Monoclinic In4AlGa3N7As from first principles

In4AlGa3N7As was derived from In4Ga4N7P (Pm; itself made from GaN by substitution) by replacing 25% of the Ga by Al in an ordered pattern, then replacing P by As.

How was it computed?
The geometry is from PBE (VASP, 520 eV cutoff) under symmetry constraints. Values from the machine-learned potential PET-MAD-S 1.6 follow a separate relaxation.

Computing times, on virtual CPUs of a shared server
Method | k-points | One run
PBE (VASP) | 4×9×4 | 3.4 min on 6 CPUs
PET-MAD-S 1.6 | n/a | under 1 s on 1 CPU
One run is the wall time to compute the 16-atom cell from scratch, at fixed geometry with those k-points, plus any analysis of its bands, orbitals and charges, which differs between methods.

Where are the atoms?
The crystal is monoclinic (Pm). Its primitive cell in POSCAR format:
In4AlGa3N7As
1.0
0 0.4108 8.4213
-3.4572 0 0
0 -8.1776 0.0166
N As Al Ga In
7 1 1 3 4
Direct
0.5169 0 0.6496
0.643 0.5 0.9541
0.2376 0.5 0.8906
0.3986 0 0.2567
0.1639 0.5 0.4875
0.6961 0.5 0.3819
0.8739 0 0.7203
0.9714 0 0.1707
0.6746 0 0.8273
0.1965 0 0.3685
0.7784 0.5 0.1593
0.5816 0 0.4214
0.3646 0.5 0.6718
0.4119 0.5 0.0929
0.0833 0 0.8872
0.9076 0.5 0.5602

Al has 4 N at 1.92 to 2.04 Å.

What is known of its stability?
At 0 K, PET-MAD-S 1.6 finds no imaginary vibration in a supercell of 64 atoms.

What does the calculation predict?
Property | Method and value
Formation energy (eV/atom) | PBE gives −0.180, PET-MAD-S 1.6 gives −0.383
Volume per atom (Å³) | PBE gives 14.88, PET-MAD-S 1.6 gives 14.36
Bulk modulus (GPa) | PET-MAD-S 1.6 gives 143

It has no band gap in PBE.